Relaxed structures: AlN

In AlN, a fraction x of the N atoms was replaced by P. Every composition used one cell of 8 atoms with 4 of these sites, and the atoms and the lattice relaxed.

AlN (Fm-3m), relaxed in TM (VASP):
{"group": "Fm-3m", "cell": {"a": 4.035}, "sites": [["Al", "4a", 0, 0, 0], ["N", "4b", 0, 0, 0.5]]}

AlN (Fm-3m), relaxed in HISS (our DFT code):
{"group": "Fm-3m", "cell": {"a": 4.011}, "sites": [["Al", "4a", 0, 0, 0], ["N", "4b", 0, 0, 0.5]]}

Al4PN3 (Pm-3m), unstable to distortion according to a learned potential, relaxed in TM (VASP):
{"group": "Pm-3m", "cell": {"a": 4.354}, "sites": [["Al", "1a", 0, 0, 0], ["Al", "3c", 0, 0.5, 0.5], ["N", "3d", 0, 0, 0.5], ["P", "1b", 0.5, 0.5, 0.5]]}

Al4PN3 (Pm-3m), unstable to distortion according to a learned potential, relaxed in HSE06 (our DFT code):
{"group": "Pm-3m", "cell": {"a": 4.352}, "sites": [["Al", "1a", 0, 0, 0], ["Al", "3c", 0, 0.5, 0.5], ["N", "3d", 0, 0, 0.5], ["P", "1b", 0.5, 0.5, 0.5]]}

Al4PN3 (Pm-3m), unstable to distortion according to a learned potential, relaxed in HISS (our DFT code):
{"group": "Pm-3m", "cell": {"a": 4.329}, "sites": [["Al", "1a", 0, 0, 0], ["Al", "3c", 0, 0.5, 0.5], ["N", "3d", 0, 0, 0.5], ["P", "1b", 0.5, 0.5, 0.5]]}

Al4PN3 (Pm-3m), unstable to distortion according to a learned potential, relaxed in LDA (CP2K):
{"group": "Pm-3m", "cell": {"a": 4.325}, "sites": [["Al", "1a", 0, 0, 0], ["Al", "3c", 0, 0.5, 0.5], ["N", "3d", 0, 0, 0.5], ["P", "1b", 0.5, 0.5, 0.5]]}

Al2PN (P4/mmm), relaxed in AM05 (VASP):
{"group": "P4/mmm", "cell": {"a": 3.282, "c": 4.6}, "sites": [["Al", "1a", 0, 0, 0], ["Al", "1d", 0.5, 0.5, 0.5], ["N", "1c", 0.5, 0.5, 0], ["P", "1b", 0, 0, 0.5]]}

Al2PN (P4/mmm), relaxed in TM (VASP):
{"group": "P4/mmm", "cell": {"a": 3.273, "c": 4.591}, "sites": [["Al", "1a", 0, 0, 0], ["Al", "1d", 0.5, 0.5, 0.5], ["N", "1c", 0.5, 0.5, 0], ["P", "1b", 0, 0, 0.5]]}

Al2PN (P4/mmm), relaxed in HSE06 (our DFT code):
{"group": "P4/mmm", "cell": {"a": 3.279, "c": 4.585}, "sites": [["Al", "1a", 0, 0, 0], ["Al", "1d", 0.5, 0.5, 0.5], ["N", "1c", 0.5, 0.5, 0], ["P", "1b", 0, 0, 0.5]]}

Al2PN (P4/mmm), relaxed in HISS (our DFT code):
{"group": "P4/mmm", "cell": {"a": 3.263, "c": 4.557}, "sites": [["Al", "1a", 0, 0, 0], ["Al", "1d", 0.5, 0.5, 0.5], ["N", "1c", 0.5, 0.5, 0], ["P", "1b", 0, 0, 0.5]]}

Al2PN (P4/mmm), relaxed in LDA (CP2K):
{"group": "P4/mmm", "cell": {"a": 3.258, "c": 4.569}, "sites": [["Al", "1a", 0, 0, 0], ["Al", "1d", 0.5, 0.5, 0.5], ["N", "1c", 0.5, 0.5, 0], ["P", "1b", 0, 0, 0.5]]}

Al4P3N (Pm-3m), unstable to distortion according to a learned potential, relaxed in TM (VASP):
{"group": "Pm-3m", "cell": {"a": 4.827}, "sites": [["Al", "1b", 0.5, 0.5, 0.5], ["Al", "3d", 0, 0, 0.5], ["N", "1a", 0, 0, 0], ["P", "3c", 0, 0.5, 0.5]]}

Al4P3N (Pm-3m), unstable to distortion according to a learned potential, relaxed in HSE06 (our DFT code):
{"group": "Pm-3m", "cell": {"a": 4.842}, "sites": [["Al", "1b", 0.5, 0.5, 0.5], ["Al", "3d", 0, 0, 0.5], ["N", "1a", 0, 0, 0], ["P", "3c", 0, 0.5, 0.5]]}

Al4P3N (Pm-3m), unstable to distortion according to a learned potential, relaxed in HISS (our DFT code):
{"group": "Pm-3m", "cell": {"a": 4.819}, "sites": [["Al", "1b", 0.5, 0.5, 0.5], ["Al", "3d", 0, 0, 0.5], ["N", "1a", 0, 0, 0], ["P", "3c", 0, 0.5, 0.5]]}

Al4P3N (Pm-3m), unstable to distortion according to a learned potential, relaxed in LDA (CP2K):
{"group": "Pm-3m", "cell": {"a": 4.815}, "sites": [["Al", "1b", 0.5, 0.5, 0.5], ["Al", "3d", 0, 0, 0.5], ["N", "1a", 0, 0, 0], ["P", "3c", 0, 0.5, 0.5]]}

AlP (Fm-3m), relaxed in TM (VASP):
{"group": "Fm-3m", "cell": {"a": 5.005}, "sites": [["Al", "4a", 0, 0, 0], ["P", "4b", 0, 0, 0.5]]}

AlP (Fm-3m), relaxed in HISS (our DFT code):
{"group": "Fm-3m", "cell": {"a": 5.014}, "sites": [["Al", "4a", 0, 0, 0], ["P", "4b", 0, 0, 0.5]]}
